Crystal record: LaPtAu2 (I4/mmm)

LaPtAu2 was built from LaRhAu2 (I4/mmm) by replacing Rh by Pt.

Our DFT code relaxed the cell in r2SCAN, with our DFT code's soft PAW datasets, plane waves to 500 eV, Gaussian smearing of 0.1 eV. That geometry also served for all-electron WC+SOC (FLEUR). A copy was also relaxed with the hybrid HSE06 (our DFT code) and PBEsol (our DFT code).

Computing times, on virtual CPUs of a shared AMD EPYC server
Method | k-points | One run
r2SCAN (our DFT code) | 9×9×9 | 35 s on 1 CPU
r2SCAN (GPAW) | 9×9×9 | not given
PBEsol (our DFT code) | 9×9×9 | 18 s on 1 CPU
WC+SOC (FLEUR) | 9×9×9 | not given
r2SCAN+SOC (our DFT code) | 9×9×9 | 52 s on 1 CPU
mBEEF (VASP) | 9×9×9 | not given
HSE06 (our DFT code) | 7×7×7 | 26 s on 4 CPUs
One run is the wall time to compute the 4-atom cell from scratch, at fixed geometry with those k-points, plus any analysis of its bands, orbitals and charges, which differs between methods.

A machine-learned potential finds that this structure, once disturbed, distorts and gains at least 10 meV per atom. The Fermi velocity is from interpolated bands, which at times puts it 10 to 20% too low. HSE06 tends to make a metal's bands too wide and its moments too large, so a GGA is often nearer to measurement. The density of states is a broadened average over interpolated bands, and can be 20% or more from the value at the Fermi level itself.

data_LaPtAu2
_symmetry_space_group_name_H-M 'I4/mmm'
_symmetry_Int_Tables_number 139
_cell_length_a 4.237
_cell_length_b 4.237
_cell_length_c 9.252
_cell_angle_alpha 90
_cell_angle_beta 90
_cell_angle_gamma 90
loop_
_atom_site_label
_atom_site_fract_x
_atom_site_fract_y
_atom_site_fract_z
Pt1 0 0 0.5
La1 0 0 0
Au1 0 0.5 0.25

Formation energy (eV/atom): r2SCAN gives −0.713, HSE06 gives −0.728, PBEsol gives −0.644
Volume per atom (Å³): r2SCAN gives 20.77, HSE06 gives 20.58, PBEsol gives 19.95
Density of states at E_F (states/eV per atom): r2SCAN gives 0.41, HSE06 gives 0.32, PBEsol gives 0.41, WC+SOC gives 0.45
Highest phonon at Γ (cm⁻¹): HSE06 gives 147, PBEsol gives 152
Mean Fermi velocity (10⁵ m/s): r2SCAN gives 5.3, HSE06 gives 6.4, PBEsol gives 5.1, WC+SOC gives 4.7

It has no band gap in r2SCAN. It has none in HSE06 either.

At 0 K, PBEsol finds almost no stiffness against one strain.